Relaxed structures: ZrCl2I2

In ZrCl2I2, one Cl atom in 12 was replaced by S, Se or Br. All runs used one cell of 30 atoms, in which the atoms and the lattice relaxed.

ZrCl2I2 (P2/c), relaxed in r2SCAN+D3(BJ):
{"group": "P2/c", "cell": {"a": 6.439, "b": 8.898, "c": 6.232, "beta": 98.56}, "sites": [["Cl", "4g", 0.2186, 0.0857, 0.9601], ["I", "4g", 0.269, 0.3404, 0.4664], ["Zr", "2e", 0, 0.1398, 0.25]]}

ZrCl2I2 (P2/c), relaxed in rVV10:
{"group": "P2/c", "cell": {"a": 6.295, "b": 8.862, "c": 6.217, "beta": 97.3}, "sites": [["Cl", "4g", 0.2282, 0.0867, 0.9558], ["I", "4g", 0.2697, 0.3466, 0.4716], ["Zr", "2e", 0, 0.1427, 0.25]]}

S substituting for Cl in ZrCl2I2 (P2/c), 1 in 12, spin-polarized, relaxed in r2SCAN+D3(BJ):
30
Lattice="0.01 8.9769 0.0071 -7.6534 -0.0036 5.9723 3.8626 0.0151 12.416" pbc="T T T"
Zr -0.286 1.236 1.462
Cl 0.827 8.261 2.86
Cl -2.147 0.757 3.141
I -2.093 5.806 3.401
Zr -0.857 8.175 4.733
Cl -6.202 0.755 5.739
I 0.167 5.764 5.791
I -5.893 5.922 5.822
S 0.306 0.756 6.068
I -3.056 3.03 6.316
Cl -2.777 8.289 6.29
Zr -1.514 1.234 7.666
I -6.489 3.008 8.854
I -0.157 3.078 9.132
Cl -0.432 8.175 9.07
Cl -3.329 0.721 9.396
I -3.651 5.903 9.358
I 2.72 5.94 9.425
Zr -2.218 7.73 10.743
Cl -1.078 0.763 12.106
I -0.752 5.961 12.208
I -4.3 3.062 12.39
Cl -3.982 8.22 12.448
I 2.09 3.058 12.529
Cl 2.423 8.209 12.566
Zr -2.848 1.258 13.78
I -1.391 3.053 15.188
Cl -1.692 8.218 15.156
Cl -4.618 0.761 15.475
Zr -3.481 7.721 16.82

S substituting for Cl in ZrCl2I2 (P2/c), 1 in 12, spin-polarized, relaxed in rVV10:
30
Lattice="-0.0126 8.8059 0.0164 -7.3622 0.0217 5.8383 4.0372 0.0177 12.5495" pbc="T T T"
Zr -0.287 1.223 1.504
Cl 0.885 8.014 2.819
Cl -2.078 0.777 3.207
I -2.255 5.769 3.267
Zr -0.769 7.776 4.731
Cl -5.888 0.782 5.611
I -5.672 5.739 5.753
S 0.411 0.811 5.9
I 0.527 5.71 6.05
I -2.821 3.132 6.236
Cl -2.663 8.087 6.358
Zr -1.291 1.228 7.598
I -6.161 3.031 8.824
Cl -0.178 8.028 9.032
I 0.038 3.076 9.152
I -3.391 5.739 9.303
Cl -3.127 0.759 9.397
I 2.861 5.739 9.559
Cl 3.105 0.774 9.679
Zr -1.982 7.602 10.726
Cl -0.728 0.788 12.074
I -0.536 5.772 12.201
I -3.926 3.101 12.355
Cl -3.725 8.067 12.482
I 2.328 3.094 12.644
Cl 2.53 8.031 12.745
Zr -2.491 1.28 13.788
Cl -1.297 8.056 15.141
I -1.052 3.097 15.237
Zr -3.069 7.579 16.85

Se substituting for Cl in ZrCl2I2 (P2/c), 1 in 12, spin-polarized, relaxed in r2SCAN+D3(BJ):
30
Lattice="0.0404 8.8046 0.0022 -7.6397 -0.0321 5.9005 4.1257 0.0231 12.5984" pbc="T T T"
Zr -0.299 1.206 1.51
Cl 0.773 7.962 2.775
Cl -2.124 0.785 3.209
I -2.341 5.71 3.261
Zr -0.988 7.68 4.577
Cl -6.187 0.745 5.703
I -5.846 5.754 5.753
Se 0.507 0.616 5.978
I 0.664 6.049 6.089
I -2.78 3.01 6.247
Cl -2.681 8.067 6.354
Zr -1.388 1.188 7.715
I -6.508 2.892 8.963
I 0.037 3.021 9.125
Cl -0.248 8.004 9.114
I -3.515 5.775 9.412
Cl -3.186 0.738 9.456
I 2.978 5.805 9.653
Zr -2.029 7.561 10.802
Cl -0.883 0.763 12.154
I -0.542 5.785 12.207
I -4.098 3.033 12.492
Cl -3.733 8.032 12.563
I 2.381 3.054 12.736
Cl 2.678 8.079 12.732
Zr -2.617 1.241 13.876
Cl -1.426 8.037 15.238
I -1.146 3.018 15.286
Cl -4.37 0.764 15.596
Zr -3.186 7.561 16.94

Se substituting for Cl in ZrCl2I2 (P2/c), 1 in 12, spin-polarized, relaxed in rVV10:
30
Lattice="0.0137 8.7994 0.0246 -7.3348 0.0047 5.7805 4.1939 0.0424 12.644" pbc="T T T"
Zr -0.297 1.188 1.515
Cl 0.881 7.955 2.783
Cl -2.095 0.748 3.216
I -2.244 5.719 3.201
Zr -0.839 7.622 4.642
Cl -5.855 0.774 5.578
I -5.624 5.72 5.715
Se 0.63 0.78 5.85
I 0.698 5.875 6.131
I -2.704 3.095 6.185
Cl -2.577 8.072 6.386
Zr -1.252 1.276 7.647
I -6.25 2.943 8.971
Cl -0.058 8.061 9.043
I 0.13 3.117 9.142
I -3.302 5.755 9.332
Cl -3.047 0.777 9.428
I 3.012 5.769 9.686
Zr -1.841 7.585 10.749
Cl -0.595 0.807 12.074
I -0.367 5.787 12.198
I -3.764 3.141 12.405
Cl -3.536 8.073 12.545
I 2.529 3.129 12.76
Cl 2.692 8.071 12.829
Zr -2.322 1.307 13.817
Cl -1.103 8.06 15.175
I -0.87 3.099 15.278
Cl -4.079 0.815 15.559
Zr -2.859 7.577 16.892

Br substituting for Cl in ZrCl2I2 (P2/c), 1 in 12, relaxed in r2SCAN+D3(BJ):
30
Lattice="0.0062 8.8821 0.0083 -7.6454 0.0003 5.897 4.09 0.0148 12.5437" pbc="T T T"
Zr -0.304 1.231 1.518
Cl 0.848 8.09 2.856
I -2.388 5.859 3.217
Cl -2.037 0.766 3.257
Zr -0.883 7.629 4.602
Cl -6.203 0.754 5.694
I -5.869 5.854 5.744
Br 0.423 0.835 5.962
I 0.583 5.828 5.991
I -2.978 3.028 6.307
Cl -2.601 8.136 6.344
Zr -1.497 1.264 7.723
I -6.447 3.024 8.773
I -0.047 3.058 9.134
Cl -0.333 8.129 9.063
Cl -3.253 0.764 9.427
I -3.559 5.869 9.376
I 2.892 5.872 9.613
Zr -2.079 7.646 10.779
Cl -0.915 0.765 12.116
I -0.601 5.862 12.173
I -4.093 3.072 12.445
Cl -3.817 8.133 12.504
I 2.299 3.03 12.679
Cl 2.63 8.129 12.723
Zr -2.654 1.255 13.838
I -1.163 3.019 15.242
Cl -1.51 8.121 15.187
Cl -4.416 0.784 15.545
Zr -3.266 7.651 16.901

Br substituting for Cl in ZrCl2I2 (P2/c), 1 in 12, relaxed in rVV10:
30
Lattice="0.0058 8.8451 0.0068 -7.4214 -0.0005 5.8412 4.1051 0.0124 12.6" pbc="T T T"
Zr -0.286 1.251 1.518
Cl 0.914 8.048 2.844
I -2.305 5.774 3.166
Cl -2.03 0.769 3.267
Zr -0.829 7.57 4.601
Cl -5.948 0.76 5.63
I -5.685 5.777 5.733
Br 0.528 0.845 5.944
I 0.62 5.752 6.038
I -2.862 3.069 6.261
Cl -2.558 8.089 6.354
Zr -1.403 1.283 7.722
I -6.231 3.072 8.762
Cl -0.185 8.084 9.047
I 0.035 3.096 9.172
I -3.398 5.789 9.331
Cl -3.166 0.766 9.442
I 2.911 5.789 9.624
Zr -1.936 7.586 10.777
Cl -0.725 0.77 12.104
I -0.477 5.783 12.216
I -3.888 3.113 12.403
Cl -3.678 8.082 12.521
I 2.355 3.069 12.686
Cl 2.616 8.082 12.789
Zr -2.471 1.272 13.84
Cl -1.278 8.077 15.178
I -1.006 3.061 15.291
Cl -4.245 0.787 15.558
Zr -3.046 7.592 16.901
